Orthorhombic NiPS from first principles

The starting structure is a calculated one from the Alexandria database (agm002233579).

r2SCAN: meta-GGA DFT (our DFT code), gave the structure
HSE06: hybrid DFT (our DFT code), at the r2SCAN geometry
PBEsol: plane-wave DFT (our DFT code), relaxed for itself

Computing times, on virtual CPUs of a shared AMD EPYC server
Method | k-points | One run
r2SCAN (our DFT code) | 6×6×6 | 98 s on 1 CPU
r2SCAN (VASP) | 6×6×6 | not given
PBEsol (our DFT code) | 6×6×6 | 64 s on 1 CPU
r2SCAN+rVV10 (our DFT code) | 6×6×6 | 2 min on 2 CPUs
HSE12s (our DFT code) | 6×6×6 | 3.1 min on 6 CPUs
HSE06 (our DFT code) | 6×6×6 | 2.8 min on 6 CPUs
PBEsol+DMFT (w2dynamics) | 6×6×6 | not given
One run is the wall time to compute the 12-atom cell from scratch, at fixed geometry with those k-points, plus any analysis of its bands, orbitals and charges, which differs between methods. DMFT's k-points and times are for primitive cells, which can have fewer atoms, and one run covers its bands and all the iterations of its loop.

The properties listed below are for a state with no moment on Ni. The formation energy's elemental references include orthorhombic P and the S8 molecule. HSE06 tends to make a metal's bands too wide and its moments too large, so a GGA is often nearer to measurement. The density of states is a broadened average over interpolated bands, and can be 20% or more from the value at the Fermi level itself.

Property | Method and value
Formation energy (eV/atom) | r2SCAN gives −0.433, PBEsol gives −0.487
Volume per atom (Å³) | r2SCAN gives 14.10, PBEsol gives 13.58
Bulk modulus (GPa) | PBEsol gives 140
Density of states within 0.4 eV of E_F (states/eV per atom) | r2SCAN gives 0.57, HSE06 gives 0.46, PBEsol gives 0.56
Shear modulus (GPa) | PBEsol gives 70
Debye temperature from elasticity (K) | PBEsol gives 521

It has no band gap in r2SCAN. It has none in HSE12s or HSE06 either. Dynamical mean-field theory (PBEsol+DMFT in w2dynamics; U = 8.5 eV and J = 0.93 eV on Ni d; a static U of 2 eV on P p and 3 eV on S p) describes the paramagnet at 600 K. Such results depend on U and J, and some true Mott insulators stay metals. The paramagnet is a Fermi liquid. It has a mass enhancement of 1.2 and no large unscreened d moment.

A sample of this composition has been made, with a cell that fits P213 (quoted by Garcia i Sobany, 2009).

At 0 K, PBEsol finds no imaginary vibration at the zone centre.

The crystal is orthorhombic (Pca21). Its primitive cell in extended XYZ format, in Å:
12
Lattice="5.524 0 0 0 5.565 0 0 0 5.5024" pbc="T T T"
P 0.621 0.741 2.119
P 4.903 4.824 4.87
P 2.141 0.741 4.87
P 3.383 4.824 2.119
S 0.609 3.563 0.592
S 4.915 2.002 3.343
S 2.153 3.563 3.343
S 3.371 2.002 0.592
Ni 0.026 1.352 5.502
Ni 5.498 4.213 2.751
Ni 2.736 1.352 2.751
Ni 2.788 4.213 5.502